Relaxed structures: AlCu

One point defect at a time was put into AlCu: Al vacancy (next to 6 Al and 6 Cu); Cu vacancy (site 2 of 3). The perfect cell has 30 atoms. Its lattice was held, and the atoms relaxed.

A neutral Al vacancy (next to 6 Al and 6 Cu) in AlCu (C2/m), 30-atom cell, relaxed in PBE:
{"group": "C2/m", "cell": {"a": 12.101, "b": 12.294, "c": 6.923, "beta": 124.74}, "sites": [["Al", "4h", 0, 0.1668, 0.5], ["Al", "4i", 0.1159, 0.5, 0.2516], ["Al", "4i", 0.159, 0, 0.8576], ["Al", "8j", 0.1252, 0.1654, 0.239], ["Al", "8j", 0.1524, 0.3377, 0.8453], ["Cu", "2a", 0, 0, 0], ["Cu", "4g", 0, 0.3343, 0], ["Cu", "4i", 0.1089, 0, 0.4466], ["Cu", "4i", 0.2315, 0.5, 0.7097], ["Cu", "8j", 0.1088, 0.3309, 0.4472], ["Cu", "8j", 0.243, 0.1647, 0.7258]]}

A neutral Cu vacancy (site 2 of 3) in AlCu (C2/m), 30-atom cell, relaxed in PBE:
29
Lattice="-3.9589 0 5.6788 6.0507 -6.1469 0.0145 6.0507 6.1469 0.0145" pbc="T T T"
Al 9.641 0 0.642
Al 3.588 -2.001 0.884
Al 3.588 2.001 0.884
Al 6.614 -4.12 1.359
Al 6.506 0 1.407
Al 6.614 4.12 1.359
Cu 8.055 -2.015 1.602
Cu 2.097 0 1.633
Cu 8.055 2.015 1.602
Cu 5.594 -2.076 2.542
Cu -0.462 0 2.533
Cu 5.594 2.076 2.542
Al 4.074 -4.11 2.818
Al 4.074 4.11 2.818
Al 4.23 0 3.07
Cu 8.647 0 3.114
Cu 2.555 -2.058 3.177
Cu 2.555 2.058 3.177
Cu 0.059 -2.059 4.123
Cu 0.059 2.059 4.123
Al 1.46 -4.198 4.305
Al 1.579 0 4.35
Al 1.46 4.198 4.305
Al 4.541 -2.139 4.863
Al -1.488 0 4.852
Al 4.541 2.139 4.863
Cu 2.075 -2.088 5.686
Cu -3.94 0 5.663
Cu 2.075 2.088 5.686
